Relaxed structures: NbSnPt2S8

One point defect at a time was put into NbSnPt2S8: Pt-on-S antisite (site 2 of 4); Sn interstitial. The perfect cell has 24 atoms. Its lattice was held, and the atoms relaxed.

A neutral Pt-on-S antisite (site 2 of 4) in NbSnPt2S8 (C2/m), 24-atom cell, relaxed in r2SCAN+rVV10:
24
Lattice="0 -7.0668 0 1.5353 3.5334 -6.0904 11.4147 -1.7667 -0.2835" pbc="T T T"
Sn 1.637 -3.532 -6.035
Sn 11.885 -1.766 -5.827
Pt 6.964 -3.541 -4.9
Pt 6.969 0.006 -4.898
S 2.465 -1.567 -4.653
S 2.468 1.57 -4.652
S 11.148 -5.3 -4.579
Pt 10.425 -1.766 -3.667
S 7.889 -5.298 -3.558
S 7.909 -1.769 -3.629
S 5.285 -3.528 -3.165
S 5.294 -0.006 -3.16
Nb 0.903 -5.158 -2.852
Nb 0.902 -1.911 -2.852
S 10.285 -7.121 -1.789
Pt 6.206 -5.301 -1.84
S 10.287 -3.478 -1.788
Pt 6.235 -1.767 -1.839
S 2.029 0.001 -1.651
S 1.969 -3.534 -1.521
S 7.126 -7.062 -0.497
S 7.13 -3.539 -0.497
S 4.509 -5.296 -0.124
S 4.53 -1.772 -0.139

A neutral Pt-on-S antisite (site 2 of 4) in NbSnPt2S8 (C2/m), 24-atom cell, relaxed in rVV10:
24
Lattice="0 -7.2188 0 1.5751 3.6094 -6.2226 11.217 -1.8047 -0.414" pbc="T T T"
S 5.924 -1.801 -6.372
S 5.943 1.799 -6.376
Sn 1.746 -3.607 -6.187
Sn 11.713 -1.803 -6.128
Pt 6.841 -3.62 -5.03
Pt 6.849 0.008 -5.029
S 11.013 -5.412 -4.804
S 2.561 -1.59 -4.761
S 2.562 1.594 -4.762
Pt 10.283 -1.803 -3.89
S 7.782 -5.411 -3.664
S 7.765 -1.809 -3.743
S 5.142 -3.609 -3.255
S 5.157 -0.002 -3.248
Nb 0.987 -5.262 -2.956
Nb 0.991 -1.959 -2.953
S 10.144 -7.274 -2.024
S 10.148 -3.55 -2.023
Pt 6.075 -5.415 -1.903
Pt 6.091 -1.806 -1.901
S 2.108 0.002 -1.768
S 2.036 -3.611 -1.601
S 6.999 -7.217 -0.536
S 7.005 -3.613 -0.536

A neutral Sn interstitial in NbSnPt2S8 (C2/m), 24-atom cell, relaxed in r2SCAN+rVV10:
25
Lattice="0 -7.0668 0 1.5353 3.5334 -6.0904 11.4147 -1.7667 -0.2835" pbc="T T T"
S 6.188 -1.768 -6.01
S 6.184 1.77 -6.006
Sn 4.094 0 -5.346
S 10.92 -5.3 -4.686
Pt 7.079 -3.531 -4.664
Pt 7.158 0.001 -4.67
S 2.447 -1.839 -4.579
S 10.794 -1.77 -4.595
S 2.443 1.835 -4.581
S 8.022 -5.282 -3.362
S 8.005 -1.782 -3.36
Nb 12.011 -3.522 -3.327
Nb 12.005 -0.014 -3.329
S 5.381 -3.534 -2.957
S 5.448 0.003 -2.937
S 10.031 -7.117 -1.909
S 10.038 -3.487 -1.906
S 1.681 -3.536 -1.725
S 1.782 0 -1.723
Pt 6.344 -5.282 -1.632
Pt 6.338 -1.781 -1.634
Sn 10.867 -5.304 -0.408
Sn 11.208 -1.767 -0.402
S 7.224 -7.069 -0.297
S 7.259 -3.528 -0.309

A neutral Sn interstitial in NbSnPt2S8 (C2/m), 24-atom cell, relaxed in rVV10:
25
Lattice="0 -7.2188 0 1.5751 3.6094 -6.2226 11.217 -1.8047 -0.414" pbc="T T T"
S 6.094 -1.822 -6.218
S 6.091 1.824 -6.216
Sn 4.021 0.001 -5.495
S 10.743 -5.412 -4.851
Pt 6.977 -3.609 -4.84
S 10.655 -1.809 -4.779
Pt 7.059 0.001 -4.845
S 2.548 -1.944 -4.6
S 2.541 1.94 -4.603
S 7.919 -5.395 -3.513
Nb 11.893 -3.596 -3.517
S 7.903 -1.823 -3.514
Nb 11.879 -0.014 -3.525
S 5.258 -3.61 -3.082
S 5.338 0.002 -3.038
S 9.852 -7.276 -2.108
S 9.86 -3.555 -2.105
S 1.779 -3.613 -1.832
S 1.837 0.002 -1.766
Pt 6.23 -5.396 -1.736
Pt 6.225 -1.82 -1.738
Sn 10.631 -5.418 -0.579
Sn 11.01 -1.804 -0.516
S 7.12 -7.222 -0.373
S 7.144 -3.604 -0.392
